Relaxed structures: TaNb2Ge2

Films of TaNb2Ge2 were cut with (100) or (101) faces. Each has the bulk's composition, and bare surfaces. Indices refer to the conventional cell of the ordered crystal (P4/mbm). The in-plane lattice was held at the bulk's, and all atoms relaxed.

The (101) surface of TaNb2Ge2 (P4/mbm), 9.4 Å film, relaxed in r2SCAN:
30
Lattice="6.8353 0 0 0 7.7055 0 0 0 21.8578" pbc="T T F"
Ge 2.417 5.23 6.494
Nb 5.489 1.422 6.754
Ge 4.247 6.849 7.161
Ta 6.779 5.982 7.318
Ge 1.077 0.639 7.646
Nb 1.096 3.333 7.69
Nb 4.626 4.203 8.036
Ta 3.476 1.36 8.656
Ge 6.013 2.173 9.071
Nb 2.219 6.381 9.105
Nb 5.719 7.243 9.591
Ge 2.563 3.664 9.723
Ta 0.027 4.466 10.145
Ge 4.315 5.262 10.512
Nb 1.203 1.605 10.668
Nb 4.62 2.662 11.19
Ge 0.897 6.709 11.345
Ta 3.445 7.506 11.712
Ge 5.98 0.602 12.134
Nb 2.302 4.729 12.266
Ge 2.595 2.094 12.786
Nb 5.637 5.591 12.753
Ta 0.058 2.907 13.201
Nb 1.208 0.063 13.821
Nb 4.513 0.933 14.168
Ge 4.495 3.627 14.211
Ta 3.361 5.99 14.54
Ge 0.83 5.123 14.697
Nb 2.071 2.845 15.104
Ge 5.835 6.742 15.364

The (101) surface of TaNb2Ge2 (P4/mbm), 9.4 Å film, relaxed in PBEsol:
30
Lattice="6.8124 0 0 0 7.6659 0 0 0 21.8578" pbc="T T F"
Ge 2.41 5.179 6.533
Nb 5.483 1.392 6.789
Ge 4.23 6.807 7.209
Ta 6.754 5.918 7.346
Ge 1.075 0.613 7.667
Nb 1.086 3.295 7.718
Nb 4.602 4.169 8.063
Ta 3.459 1.348 8.675
Ge 5.988 2.159 9.095
Nb 2.209 6.335 9.12
Nb 5.709 7.207 9.602
Ge 2.55 3.64 9.74
Ta 0.029 4.439 10.163
Ge 4.304 5.242 10.512
Nb 1.204 1.58 10.659
Nb 4.611 2.664 11.198
Ge 0.898 6.669 11.346
Ta 3.435 7.472 11.695
Ge 5.957 0.604 12.118
Nb 2.302 4.703 12.256
Nb 5.616 5.575 12.737
Ge 2.582 2.086 12.763
Ta 0.053 2.897 13.183
Nb 1.196 0.076 13.795
Nb 4.492 0.95 14.14
Ge 4.481 3.632 14.19
Ta 3.347 5.992 14.512
Ge 0.824 5.103 14.649
Nb 2.077 2.852 15.069
Ge 5.816 6.731 15.325
